Relaxed structures: Sn2Ge2Se3Te

Sheets with different numbers of (001) layers were taken from layered Sn2Ge2Se3Te, stacked as in the bulk. Indices refer to the conventional cell of the ordered crystal (Pm). Each sheet stands free in vacuum, and its atoms and in-plane lattice relaxed.

Sn2Ge2Se3Te (Pm), relaxed in rev-vdW-DF2 (VASP):
{"group": "Pm", "cell": {"a": 4.301, "b": 4.163, "c": 11.988, "beta": 99.01}, "sites": [["Ge", "1a", 0.7182, 0, 0.3614], ["Ge", "1b", 0.2394, 0.5, 0.6395], ["Se", "1a", 0.6014, 0, 0.1416], ["Se", "1a", 0.8308, 0, 0.6349], ["Se", "1b", 0.4125, 0.5, 0.8617], ["Sn", "1a", 0.8631, 0, 0.8706], ["Sn", "1b", 0.1469, 0.5, 0.1173], ["Te", "1b", 0.1876, 0.5, 0.373]]}

A sheet of Sn2Ge2Se3Te (Pm), 1 layer, relaxed in rev-vdW-DF2 (VASP):
8
Lattice="4.3216 0 0 0 4.1683 0 0 0 21.9082" pbc="T T F"
Sn 4.269 2.084 6.587
Se 2.349 0 6.743
Ge 2.214 0 9.342
Te 0.26 2.084 9.544
Se 2.506 0 12.577
Ge 4.259 2.084 12.721
Sn 2.187 0 15.337
Se 0.242 2.084 15.321

A sheet of Sn2Ge2Se3Te (Pm), 2 layers, relaxed in rev-vdW-DF2 (VASP):
16
Lattice="4.3172 0 0 0 4.1659 0 0 0 33.7331" pbc="T T F"
Sn 4.191 2.083 6.564
Se 2.27 0 6.744
Ge 2.14 0 9.345
Te 0.182 2.083 9.522
Se 2.418 0 12.586
Ge 4.148 2.083 12.668
Se 0.149 2.083 15.279
Sn 2.059 0 15.394
Sn 2.874 2.083 18.344
Se 0.471 0 18.584
Ge 0.59 0 21.188
Te 2.567 2.083 21.34
Se 0.572 0 24.449
Ge 2.34 2.083 24.572
Sn 0.291 0 27.202
Se 2.638 2.083 27.164
